Crystal record: TaNbMo3 (I4mm)

This crystal was derived from TaWMo3 (I4mm; itself made from Mo by substitution) by replacing W by Nb.

Method
The geometry is from r2SCAN (our DFT code, 500 eV cutoff) under symmetry constraints. Values from the hybrid HSE06 (our DFT code) follow a separate relaxation.

Computing times, on virtual CPUs of a shared AMD EPYC server
Method | k-points | One run
r2SCAN (our DFT code) | 12×12×12 | 81 s on 1 CPU
LAK (VASP) | 12×12×12 | not given
MS1 (VASP) | 12×12×12 | not given
HSE06 (our DFT code) | 10×10×10 | 64 s on 8 CPUs
One run is the wall time to compute the 5-atom cell from scratch, at fixed geometry with those k-points, plus any analysis of its bands, orbitals and charges, which differs between methods.

The plasma energy is the unscreened one, from the bands' slopes on the Fermi surface, which was sampled on a fine grid of its own, and not on the k-mesh. It is not the plasmon's energy, which is shifted by transitions between bands. Among metals that have been measured, Drude fits to optical data mostly come within 10% of such values for simple and noble metals. They are up to about 40% lower for transition metals and their compounds, and lower still for strongly correlated ones. The mean over directions is a root mean square. Spin-orbit coupling can matter with Ta: in tests on metals with 5d elements, it lowered the plasma energy by 5% typically and 17% at most. The resistivity is only the part that phonons cause in a perfect, ordered crystal, by the Boltzmann equation with harmonic phonons and no thermal expansion. In tests, half of 74 compounds measured 1.1 to 2 times r2SCAN's value, or 1.2 to 2.1 times PBEsol's, in part from their defects. A quarter measured more, carbides often several times as much, and a few about a third less than was computed. Spin-orbit coupling is left out, and can matter with Ta: in tests with Ta, W, Re, Ir and Pt, leaving it out put the resistivity 4 to 36% low. The mean over directions is the inverse of the mean conductivity, and is near a polycrystal's value. HSE06 tends to make a metal's bands too wide and its moments too large, so a GGA is often nearer to measurement.

Structure
{"space_group": "I4mm (No. 107)", "abc_angstrom": [3.198, 3.198, 16.088], "angles": [90, 90, 90], "sites": [["Mo", "2a", 0, 0, 0.9966], ["Mo", "2a", 0, 0, 0.4034], ["Mo", "2a", 0, 0, 0.2002], ["Ta", "2a", 0, 0, 0.6006], ["Nb", "2a", 0, 0, 0.7992]]}

Stability
At 0 K, r2SCAN finds no imaginary vibration in a supercell of 320 atoms.

Properties
Property | Method and value
Formation energy (eV/atom) | r2SCAN gives −0.165, HSE06 gives −0.183
Volume per atom (Å³) | r2SCAN gives 16.46, HSE06 gives 16.27
Resistivity from phonons at 300 K (mean over directions), in μΩ cm | r2SCAN gives 5.91
Drude plasma energy (mean over directions), in eV | r2SCAN gives 7.01

It has no band gap in r2SCAN. It has none in HSE06 either.